Relaxed structures: Cd5S3Se2

One point defect at a time was put into Cd5S3Se2: S vacancy (site 1 of 3); S vacancy (site 2 of 3); Cd vacancy (site 5 of 5). The perfect cell has 30 atoms. Its lattice was held, and the atoms relaxed.

A neutral S vacancy (site 1 of 3) in Cd5S3Se2 (R3m), 30-atom cell, relaxed in PBE (VASP):
29
Lattice="6.4038 3.6972 0 -6.4038 3.6972 0 -2.1346 1.2324 17.4493" pbc="T T T"
Se 0.057 2.374 0.934
Se -4.162 2.461 0.934
Se -2.084 6.133 0.957
Cd -0.011 2.447 3.635
Cd -4.259 2.484 3.635
Cd -2.162 6.178 3.663
S -2.144 1.25 4.543
S -4.29 4.929 4.543
S -0.011 4.936 4.457
Cd -0.11 4.993 7.021
Cd -2.163 1.329 7.144
Cd -4.367 4.906 7.144
S 2.063 3.739 7.848
S -2.19 3.795 8.033
S -0.113 7.394 8.033
Cd 1.649 3.978 10.317
Cd -2.096 4.048 10.671
Cd -0.284 7.186 10.671
S -0.093 2.421 11.276
S -4.278 2.567 11.276
Cd -1.901 6.027 13.108
Cd 0.131 2.398 13.88
Cd 2.258 6.082 13.88
Se 4.399 4.682 14.615
Se -3.99 4.941 14.615
Se 0.033 4.911 14.723
Cd -4.141 4.922 17.322
Cd -2.064 8.52 17.322
Cd 0.036 4.909 17.41

A neutral S vacancy (site 2 of 3) in Cd5S3Se2 (R3m), 30-atom cell, relaxed in PBE (VASP):
29
Lattice="6.4038 3.6972 0 -6.4038 3.6972 0 -2.1346 1.2324 17.4493" pbc="T T T"
Cd -2.16 3.712 0.014
Se 0 2.465 0.952
Se -2.138 6.179 1.057
Se 2.118 6.156 1.057
Cd -0.126 2.537 3.622
Cd 2.023 6.14 3.777
Cd -2.172 6.27 3.777
S -4.354 4.979 4.455
S -2.197 1.343 4.654
S -0.127 4.929 4.654
Cd -4.772 5.22 6.921
Cd -2.081 1.643 7.294
Cd -0.329 4.678 7.294
S 2.124 3.816 7.861
S -0.109 7.344 7.861
Cd -1.91 3.568 9.859
Cd -6.265 3.623 10.443
Cd 2.268 3.614 10.443
S -4.044 2.441 11.091
S -2.002 5.979 11.091
S 0.099 2.408 11.178
Cd -4.132 2.453 13.68
Cd -2.055 6.049 13.68
Cd 0.052 2.435 13.753
Se 4.34 4.837 14.73
Se 0.116 4.915 14.73
Se -4.207 4.894 14.762
Cd 0.025 4.949 17.423
Cd -2.138 8.596 17.423

A neutral Cd vacancy (site 5 of 5) in Cd5S3Se2 (R3m), 30-atom cell, spin-polarized, relaxed in PBE (VASP):
29
Lattice="6.4038 3.6972 0 -6.4038 3.6972 0 -2.1346 1.2324 17.4493" pbc="T T T"
Cd -6.33 3.655 0.058
Cd -2.217 3.652 0.059
Cd 2.133 3.791 0.059
Se -0.002 2.467 0.966
Se -2.137 6.163 0.966
Se -4.273 2.467 1.187
Cd -0.003 2.466 3.734
Cd -2.137 6.164 3.734
S -2.118 1.223 4.412
S -0.019 4.919 4.411
S -4.27 4.951 4.411
Cd -2.138 1.234 6.938
Cd -4.268 4.92 6.938
Cd 0.009 4.933 6.938
S -6.4 3.695 7.822
S -2.134 3.696 7.817
S 2.137 3.697 7.817
Cd -6.403 3.697 10.378
Cd -2.133 3.697 10.372
Cd 2.136 3.696 10.372
S -4.266 2.463 11.224
S 0.002 2.466 11.224
S -2.134 6.16 11.224
Cd -4.267 2.464 13.787
Cd 0.001 2.466 13.788
Cd -2.135 6.161 13.788
Se -2.129 1.229 14.798
Se -4.273 4.926 14.798
Se 0.002 4.935 14.798
